Relaxed structures: ScNbB3

Films of ScNbB3 with (001) faces were cut to different thicknesses. Each has the bulk's composition, and bare surfaces. Indices refer to the conventional cell of the ordered crystal (Cmcm). The in-plane lattice was held at the bulk's, and all atoms relaxed.

ScNbB3 (Cmcm), relaxed in PBEsol:
{"group": "Cmcm", "cell": {"a": 3.391, "b": 19.545, "c": 3.111}, "sites": [["B", "4c", 0, 0.3346, 0.25], ["B", "4c", 0, 0.3843, 0.75], ["B", "4c", 0, 0.4772, 0.75], ["Nb", "4c", 0, 0.2034, 0.25], ["Sc", "4c", 0, 0.07, 0.75]]}

The (001) surface of ScNbB3 (Cmcm), 6.2 Å film, relaxed in r2SCAN:
20
Lattice="9.9758 -0.0072 0 -0.5854 3.3741 0 0 0 17.6664" pbc="T T F"
Sc 1.481 0.257 6.333
Nb 5.48 2.689 6.504
B 7.423 1.288 6.601
B 9.096 1.578 6.631
B 3.033 2.264 6.593
B 0.191 1.771 7.911
Nb 4.013 0.696 8.033
B 1.971 2.08 7.976
B 6.465 1.122 8.066
Sc 8.024 3.13 8.085
Sc 1.366 0.237 9.581
B 2.926 2.245 9.601
Nb 5.377 2.671 9.633
B 7.419 1.287 9.691
B 9.199 1.596 9.755
B 0.295 1.789 11.035
B 6.358 1.103 11.073
B 1.968 2.079 11.065
Nb 3.91 0.678 11.162
Sc 7.909 3.11 11.334

The (001) surface of ScNbB3 (Cmcm), 6.2 Å film, relaxed in PBEsol:
20
Lattice="9.9184 0.0001 0 -0.5796 3.3408 0 0 0 17.6664" pbc="T T F"
Sc 1.447 0.251 6.372
Nb 5.44 2.664 6.511
B 7.374 1.279 6.603
B 9.053 1.571 6.641
B 3.007 2.242 6.615
Nb 3.983 0.691 8.045
B 0.181 1.752 7.966
B 1.957 2.06 7.999
B 6.417 1.113 8.06
Sc 7.976 3.104 8.076
Sc 1.363 0.236 9.591
B 2.922 2.228 9.607
Nb 5.356 2.65 9.622
B 7.382 1.281 9.668
B 9.158 1.589 9.7
B 0.286 1.77 11.025
B 6.332 1.099 11.052
B 1.965 2.062 11.063
Nb 3.899 0.676 11.155
Sc 7.892 3.09 11.294

The (001) surface of ScNbB3 (Cmcm), 7.8 Å film, relaxed in r2SCAN:
25
Lattice="9.9758 -0.0072 0 -0.5854 3.3741 0 0 0 19.2219" pbc="T T F"
Sc 1.419 0.246 6.336
Nb 5.477 2.688 6.515
B 7.426 1.288 6.581
B 9.117 1.582 6.608
B 2.993 2.257 6.619
Nb 3.989 0.692 8.002
B 0.164 1.766 7.987
B 1.949 2.076 8.013
B 6.454 1.12 8.056
Sc 8.012 3.128 8.059
Sc 1.34 0.233 9.611
B 7.43 1.289 9.611
B 9.244 1.604 9.611
B 2.878 2.237 9.611
Nb 5.417 2.678 9.611
Nb 3.989 0.692 11.22
B 6.454 1.12 11.166
B 0.164 1.766 11.235
B 1.949 2.076 11.208
Sc 8.012 3.128 11.163
B 7.426 1.288 12.641
B 9.117 1.582 12.614
B 2.993 2.257 12.603
Nb 5.477 2.688 12.707
Sc 1.419 0.246 12.886

The (001) surface of ScNbB3 (Cmcm), 7.8 Å film, relaxed in PBEsol:
25
Lattice="9.9184 0.0001 0 -0.5796 3.3408 0 0 0 19.2219" pbc="T T F"
Sc 1.412 0.245 6.367
Nb 5.442 2.665 6.528
B 7.377 1.28 6.596
B 9.067 1.573 6.624
B 2.977 2.237 6.63
Nb 3.965 0.688 8.016
B 0.169 1.75 8.001
B 1.942 2.058 8.024
B 6.412 1.112 8.063
Sc 7.97 3.103 8.065
Sc 1.333 0.231 9.611
B 7.391 1.282 9.611
B 9.192 1.595 9.611
B 2.873 2.219 9.611
Nb 5.391 2.656 9.611
Nb 3.965 0.688 11.206
B 6.412 1.112 11.159
B 0.169 1.75 11.22
B 1.942 2.058 11.198
Sc 7.97 3.103 11.157
B 7.377 1.28 12.626
B 9.067 1.573 12.598
B 2.977 2.237 12.592
Nb 5.442 2.665 12.694
Sc 1.412 0.245 12.855

The (001) surface of ScNbB3 (Cmcm), 9.3 Å film, relaxed in r2SCAN:
30
Lattice="9.9758 -0.0072 0 -0.5854 3.3741 0 0 0 20.7773" pbc="T T F"
Sc 1.413 0.245 6.314
Nb 5.477 2.688 6.505
B 7.429 1.289 6.574
B 9.136 1.585 6.598
B 3.012 2.26 6.62
Nb 3.995 0.693 8.01
B 0.159 1.765 7.981
B 1.95 2.076 7.995
Sc 8.013 3.128 8.042
B 6.457 1.12 8.058
Sc 1.343 0.233 9.587
B 7.442 1.291 9.627
B 9.241 1.603 9.614
B 2.886 2.238 9.602
Nb 5.436 2.681 9.592
Nb 3.955 0.686 11.185
B 6.505 1.128 11.175
B 0.149 1.764 11.163
B 1.948 2.076 11.15
Sc 8.048 3.134 11.19
Sc 1.377 0.239 12.736
B 2.934 2.247 12.719
B 7.44 1.291 12.782
B 9.231 1.602 12.796
Nb 5.396 2.674 12.768
B 6.378 1.107 14.158
B 0.255 1.782 14.18
B 1.961 2.078 14.203
Nb 3.913 0.679 14.272
Sc 7.977 3.122 14.463

The (001) surface of ScNbB3 (Cmcm), 9.3 Å film, relaxed in PBEsol:
30
Lattice="9.9184 0.0001 0 -0.5796 3.3408 0 0 0 20.7773" pbc="T T F"
Sc 1.409 0.244 6.352
Nb 5.438 2.664 6.525
B 7.381 1.28 6.592
B 9.08 1.575 6.619
B 2.997 2.241 6.636
Nb 3.971 0.689 8.028
B 0.165 1.749 7.999
B 1.943 2.058 8.012
B 6.413 1.113 8.065
Sc 7.971 3.103 8.052
Sc 1.336 0.232 9.593
B 7.4 1.284 9.626
B 9.188 1.594 9.615
B 2.878 2.22 9.609
Nb 5.408 2.659 9.596
Nb 3.931 0.682 11.182
B 6.461 1.121 11.168
B 0.151 1.747 11.162
B 1.939 2.057 11.151
Sc 8.003 3.109 11.184
Sc 1.368 0.237 12.725
B 2.925 2.228 12.713
Nb 5.368 2.652 12.749
B 7.396 1.283 12.765
B 9.174 1.592 12.779
B 6.342 1.1 14.141
B 0.259 1.766 14.158
B 1.958 2.06 14.185
Nb 3.901 0.677 14.252
Sc 7.93 3.096 14.425

The (001) surface of ScNbB3 (Cmcm), 10.9 Å film, relaxed in r2SCAN:
35
Lattice="9.9758 -0.0072 0 -0.5854 3.3741 0 0 0 22.3328" pbc="T T F"
Sc 1.398 0.243 6.303
Nb 5.479 2.688 6.494
B 7.426 1.288 6.568
B 9.142 1.586 6.582
B 3.006 2.259 6.615
Nb 3.987 0.692 7.997
B 0.152 1.764 7.984
B 1.949 2.076 7.996
Sc 8.01 3.128 8.024
B 6.454 1.12 8.051
Sc 1.344 0.233 9.578
B 7.439 1.291 9.611
B 9.243 1.603 9.602
B 2.885 2.238 9.605
Nb 5.427 2.679 9.593
Nb 3.94 0.684 11.166
B 6.495 1.127 11.166
B 0.152 1.764 11.166
B 1.944 2.075 11.166
Sc 8.046 3.134 11.166
B 7.439 1.291 12.722
B 9.243 1.603 12.731
B 2.885 2.238 12.727
Nb 5.427 2.679 12.74
Sc 1.344 0.233 12.754
Nb 3.987 0.692 14.336
B 6.454 1.12 14.282
B 0.152 1.764 14.349
B 1.949 2.076 14.337
Sc 8.01 3.128 14.309
B 3.006 2.259 15.718
B 7.426 1.288 15.765
B 9.142 1.586 15.751
Nb 5.479 2.688 15.839
Sc 1.398 0.243 16.03

The (001) surface of ScNbB3 (Cmcm), 10.9 Å film, relaxed in PBEsol:
35
Lattice="9.9184 0.0001 0 -0.5796 3.3408 0 0 0 22.3328" pbc="T T F"
Sc 1.398 0.243 6.347
Nb 5.441 2.665 6.521
B 7.379 1.28 6.593
B 9.083 1.576 6.609
B 2.991 2.24 6.633
Nb 3.965 0.688 8.019
B 0.16 1.748 8.001
B 1.941 2.057 8.015
Sc 7.968 3.103 8.041
B 6.411 1.112 8.064
Sc 1.337 0.232 9.587
B 7.398 1.283 9.617
B 9.189 1.594 9.608
B 2.878 2.22 9.613
Nb 5.4 2.657 9.602
Nb 3.919 0.68 11.166
B 6.454 1.12 11.166
B 0.154 1.747 11.166
B 1.936 2.057 11.166
Sc 8.001 3.109 11.166
Sc 1.337 0.232 12.745
B 7.398 1.283 12.716
B 9.189 1.594 12.724
B 2.878 2.22 12.72
Nb 5.4 2.657 12.731
Nb 3.965 0.688 14.314
B 6.411 1.112 14.268
B 0.16 1.748 14.331
B 1.941 2.057 14.318
Sc 7.968 3.103 14.292
B 7.379 1.28 15.74
B 9.083 1.576 15.724
B 2.991 2.24 15.699
Nb 5.441 2.665 15.812
Sc 1.398 0.243 15.986
